Relaxed structures: ZrSn2S4Se2

Sheets with different numbers of layers were taken from layered ZrSn2S4Se2, stacked as in the bulk. Each sheet stands free in vacuum, and its atoms and in-plane lattice relaxed.

ZrSn2S4Se2 (C2/m), relaxed in HSE06+D3 (VASP):
{"group": "C2/m", "cell": {"a": 14.119, "b": 3.7, "c": 8.829, "beta": 105.83}, "sites": [["S", "4i", 0.0218, 0.5, 0.3119], ["S", "4i", 0.1875, 0, 0.6403], ["Se", "4i", 0.1378, 0, 0.0296], ["Sn", "4i", 0.1664, 0.5, 0.8287], ["Zr", "2c", 0, 0, 0.5]]}

ZrSn2S4Se2 (C2/m), relaxed in r2SCAN+rVV10 (our DFT code):
{"group": "C2/m", "cell": {"a": 13.888, "b": 3.715, "c": 8.754, "beta": 104.52}, "sites": [["S", "4i", 0.0238, 0.5, 0.3099], ["S", "4i", 0.1898, 0, 0.6374], ["Se", "4i", 0.1353, 0, 0.0321], ["Sn", "4i", 0.1666, 0.5, 0.8286], ["Zr", "2c", 0, 0, 0.5]]}

A sheet of ZrSn2S4Se2 (C2/m), 1 layer, relaxed in HSE06+D3 (VASP):
9
Lattice="3.7029 0 0 -1.8515 9.6795 0 0 0 16.2479" pbc="T T F"
Se 0 1.145 6.544
S 1.851 4.391 6.677
S 0 7.585 6.682
Sn 1.851 0.063 8.135
Sn 0 3.356 8.113
Zr 1.851 6.549 8.124
S 0 5.514 9.566
S 1.851 8.708 9.571
Se 1.851 2.275 9.704

A sheet of ZrSn2S4Se2 (C2/m), 1 layer, relaxed in rVV10 (our DFT code):
9
Lattice="3.7715 0 0 -1.8857 9.865 0 0 0 16.2479" pbc="T T F"
Se 0 1.161 6.492
S 1.886 4.5 6.643
S 0 7.707 6.664
Sn 1.886 0.057 8.141
Sn 0 3.427 8.107
Zr 1.886 6.675 8.124
S 0 5.643 9.584
S 1.886 8.85 9.605
Se 1.886 2.324 9.756

A sheet of ZrSn2S4Se2 (C2/m), 1 layer, relaxed in r2SCAN+D3(BJ) (our DFT code):
9
Lattice="3.7159 0 0 -1.8579 9.7037 0 0 0 16.2479" pbc="T T F"
Se 0 1.148 6.534
S 1.858 4.405 6.669
S 0 7.605 6.68
Sn 1.858 0.064 8.136
Sn 0 3.364 8.112
Zr 1.858 6.566 8.124
S 0 5.526 9.568
S 1.858 8.727 9.579
Se 1.858 2.28 9.714

A sheet of ZrSn2S4Se2 (C2/m), 1 layer, relaxed in r2SCAN+rVV10 (our DFT code):
9
Lattice="3.714 0 0 -1.857 9.698 0 0 0 16.2479" pbc="T T F"
Se 0 1.147 6.534
S 1.857 4.402 6.667
S 0 7.602 6.679
Sn 1.857 0.064 8.137
Sn 0 3.362 8.111
Zr 1.857 6.562 8.124
S 0 5.522 9.569
S 1.857 8.721 9.581
Se 1.857 2.279 9.714

A sheet of ZrSn2S4Se2 (C2/m), 2 layers, relaxed in HSE06+D3 (VASP):
18
Lattice="3.7013 0 0 -1.8506 9.6808 0 0 0 22.1883" pbc="T T F"
Se 0 1.164 6.392
S 1.851 4.426 6.528
S 0 7.612 6.541
Sn 1.851 0.088 7.99
Sn 0 3.379 7.951
Zr 1.851 6.582 7.989
S 0 5.539 9.418
S 1.851 8.739 9.431
Se 1.851 2.304 9.545
Se 1.851 4.536 12.643
S 0 1.3 12.77
S 0 7.782 12.758
Zr 1.851 0.258 14.2
Sn 0 3.461 14.237
Sn 1.851 6.752 14.198
S 1.851 8.909 15.647
S 1.851 2.413 15.66
Se 0 5.676 15.797

A sheet of ZrSn2S4Se2 (C2/m), 2 layers, relaxed in rVV10 (our DFT code):
18
Lattice="3.7738 0 0 -1.8869 9.8891 0 0 0 22.1883" pbc="T T F"
Se 0 1.164 6.463
S 1.887 4.539 6.626
S 0 7.739 6.653
Sn 1.887 0.065 8.121
Sn 0 3.438 8.064
Zr 1.887 6.717 8.124
S 0 5.677 9.565
S 1.887 8.888 9.601
Se 1.887 2.347 9.724
Se 1.887 4.64 12.465
S 0 1.309 12.623
S 0 7.987 12.588
Zr 1.887 0.27 14.065
Sn 0 3.549 14.124
Sn 1.887 6.921 14.067
S 1.887 9.137 15.535
S 1.887 2.448 15.562
Se 0 5.823 15.725

A sheet of ZrSn2S4Se2 (C2/m), 2 layers, relaxed in r2SCAN+D3(BJ) (our DFT code):
18
Lattice="3.7143 0 0 -1.8571 9.7061 0 0 0 22.1883" pbc="T T F"
Se 0 1.164 6.457
S 1.857 4.449 6.606
S 0 7.629 6.63
Sn 0 3.385 8.024
Sn 1.857 0.086 8.066
Zr 1.857 6.603 8.091
S 0 5.549 9.511
S 1.857 8.765 9.527
Se 1.857 2.307 9.629
Se 1.857 4.55 12.559
S 0 1.309 12.677
S 0 7.798 12.661
Zr 1.857 0.255 14.097
Sn 1.857 6.772 14.123
Sn 0 3.473 14.164
S 1.857 2.408 15.583
S 1.857 8.935 15.558
Se 0 5.693 15.731

A sheet of ZrSn2S4Se2 (C2/m), 2 layers, relaxed in r2SCAN+rVV10 (our DFT code):
18
Lattice="3.7143 0 0 -1.8571 9.7051 0 0 0 22.1883" pbc="T T F"
Se 0 1.162 6.452
S 1.857 4.444 6.598
S 0 7.627 6.621
Sn 0 3.382 8.02
Sn 1.857 0.083 8.062
Zr 1.857 6.599 8.081
S 0 5.547 9.506
S 1.857 8.76 9.523
Se 1.857 2.305 9.627
Se 1.857 4.552 12.561
S 0 1.31 12.682
S 0 7.802 12.665
Zr 1.857 0.258 14.107
Sn 1.857 6.773 14.127
Sn 0 3.475 14.169
S 1.857 2.412 15.59
S 1.857 8.935 15.567
Se 0 5.695 15.736
